Relaxed structures: SiGe

In SiGe, one Ge atom in 24 was replaced by P, As or Bi. All runs used one cell of 48 atoms, in which the atoms and the lattice relaxed.

P substituting for Ge in SiGe (P63mc), 1 in 24, relaxed in PBE:
{"group": "R3", "cell": {"a": 13.675, "c": 19.365}, "sites": [["Ge", "3a", 0, 0, 0.3539], ["Ge", "3a", 0, 0, 0.6865], ["Ge", "9b", 0, 0.499, 0.0208], ["Ge", "9b", 0.0002, 0.1676, 0.1855], ["Ge", "9b", 0.0004, 0.1669, 0.5206], ["Ge", "9b", 0.0008, 0.6668, 0.1875], ["Ge", "9b", 0.0009, 0.5019, 0.6871], ["Ge", "9b", 0.1653, 0.0006, 0.8547], ["Ge", "9b", 0.1658, 0.8315, 0.6885], ["P", "3a", 0, 0, 0.0206], ["Si", "3a", 0, 0, 0.1433], ["Si", "3a", 0, 0, 0.4794], ["Si", "3a", 0, 0, 0.8117], ["Si", "9b", 0.001, 0.1683, 0.6458], ["Si", "9b", 0.0013, 0.5013, 0.4805], ["Si", "9b", 0.0015, 0.6676, 0.3127], ["Si", "9b", 0.1634, 0.0003, 0.9808], ["Si", "9b", 0.1666, 0.3335, 0.4798], ["Si", "9b", 0.1668, 0.4995, 0.9782], ["Si", "9b", 0.1671, 0.8326, 0.1457]]}

As substituting for Ge in SiGe (P63mc), 1 in 24, relaxed in PBE:
{"group": "R3", "cell": {"a": 13.697, "c": 19.44}, "sites": [["As", "3a", 0, 0, 0.6871], ["Ge", "3a", 0, 0, 0.0205], ["Ge", "3a", 0, 0, 0.3538], ["Ge", "9b", 0.0001, 0.6672, 0.1873], ["Ge", "9b", 0.0001, 0.1682, 0.8535], ["Ge", "9b", 0.0003, 0.1668, 0.1875], ["Ge", "9b", 0.0007, 0.5014, 0.0214], ["Ge", "9b", 0.1659, 0.8318, 0.6876], ["Ge", "9b", 0.166, 0.3334, 0.0207], ["Ge", "9b", 0.1667, 0.0004, 0.5206], ["Si", "3a", 0, 0, 0.146], ["Si", "3a", 0, 0, 0.4792], ["Si", "3a", 0, 0, 0.8143], ["Si", "9b", 0.0003, 0.1674, 0.3125], ["Si", "9b", 0.0003, 0.5, 0.8126], ["Si", "9b", 0.0006, 0.5008, 0.1464], ["Si", "9b", 0.0009, 0.6674, 0.9791], ["Si", "9b", 0.1636, 0.4968, 0.3124], ["Si", "9b", 0.1664, 0.4996, 0.6455], ["Si", "9b", 0.1671, 0.8329, 0.8126]]}

Bi substituting for Ge in SiGe (P63mc), 1 in 24, relaxed in PBE:
{"group": "R3", "cell": {"a": 13.762, "c": 19.539}, "sites": [["Bi", "3a", 0, 0, 0.6867], ["Ge", "3a", 0, 0, 0.0205], ["Ge", "3a", 0, 0, 0.3548], ["Ge", "9b", 0, 0.1663, 0.1877], ["Ge", "9b", 0, 0.1697, 0.8558], ["Ge", "9b", 0, 0.667, 0.5204], ["Ge", "9b", 0.0044, 0.5032, 0.0205], ["Ge", "9b", 0.1645, 0.4978, 0.1849], ["Ge", "9b", 0.1664, 0.8329, 0.0207], ["Ge", "9b", 0.168, 0.8305, 0.6885], ["Si", "3a", 0, 0, 0.1458], ["Si", "3a", 0, 0, 0.4805], ["Si", "3a", 0, 0, 0.824], ["Si", "9b", 0.0002, 0.1841, 0.6418], ["Si", "9b", 0.0005, 0.6668, 0.6454], ["Si", "9b", 0.0013, 0.5009, 0.8121], ["Si", "9b", 0.0014, 0.1672, 0.9803], ["Si", "9b", 0.1662, 0.0016, 0.3127], ["Si", "9b", 0.1666, 0.8325, 0.4785], ["Si", "9b", 0.1668, 0.8329, 0.8134]]}
